Ti3Mo5 (Amm2)

This crystal was derived from Ta3Mo5 (Amm2) by replacing Ta by Ti.

Method
The DFT code relaxed the cell in r2SCAN, with the DFT code's soft PAW datasets, plane waves to 500 eV, Gaussian smearing of 0.1 eV. A copy was also relaxed with the hybrid HSE06 and PBEsol.

Computing times, on virtual CPUs of a shared AMD EPYC server
Method | k-points | One run
r2SCAN | 11×6×6 | 1.7 min on 1 CPU
PBEsol | 11×6×6 | 65 s on 1 CPU
r2SCAN+SOC | 11×6×6 | 2.7 min on 2 CPUs
HSE06 | 9×5×5 | 1.8 min on 4 CPUs
One run is the wall time to compute the 8-atom cell from scratch, at fixed geometry with those k-points, plus any analysis of its bands, orbitals and charges, which differs between methods.

The resistivity is only the part that phonons cause in a perfect, ordered crystal, by the Boltzmann equation with harmonic phonons and no thermal expansion. In tests, half of 74 compounds measured 1.1 to 2 times r2SCAN's value, or 1.2 to 2.1 times PBEsol's, in part from their defects. A quarter measured more, carbides often several times as much, and a few about a third less than was computed. The mean over directions is the inverse of the mean conductivity, and is near a polycrystal's value. HSE06 tends to make a metal's bands too wide and its moments too large, so a GGA is often nearer to measurement.

Structure
The crystal is orthorhombic (Amm2). Its primitive cell in extended XYZ format, in Å:
8
Lattice="3.1504 0 0 0 6.31 3.1779 0 -6.31 3.1779" pbc="T T T"
Mo 0 0 3.061
Mo 0 -3.167 3.095
Mo 0 3.167 3.095
Mo 1.575 1.607 1.56
Mo 1.575 -1.607 1.56
Ti 0 0 0.044
Ti 1.575 1.606 4.664
Ti 1.575 -1.606 4.664

Stability
At 0 K, r2SCAN finds an imaginary vibration in a supercell of 128 atoms, which may only come from too few k-points, though PBEsol finds no imaginary vibration in a supercell of 128 atoms.

Properties
Property | r2SCAN | HSE06 | PBEsol
Formation energy (eV/atom) | −0.089 | −0.050 | −0.105
Volume per atom (Å³) | 15.79 | 15.64 | 15.40
Resistivity from phonons at 300 K (mean over directions), in μΩ cm | n/a | n/a | 23.57
Bulk modulus (GPa) | n/a | n/a | 205

It has no band gap in r2SCAN, and the states at the Fermi level are mainly Ti d and Mo d. It has none in HSE06 either.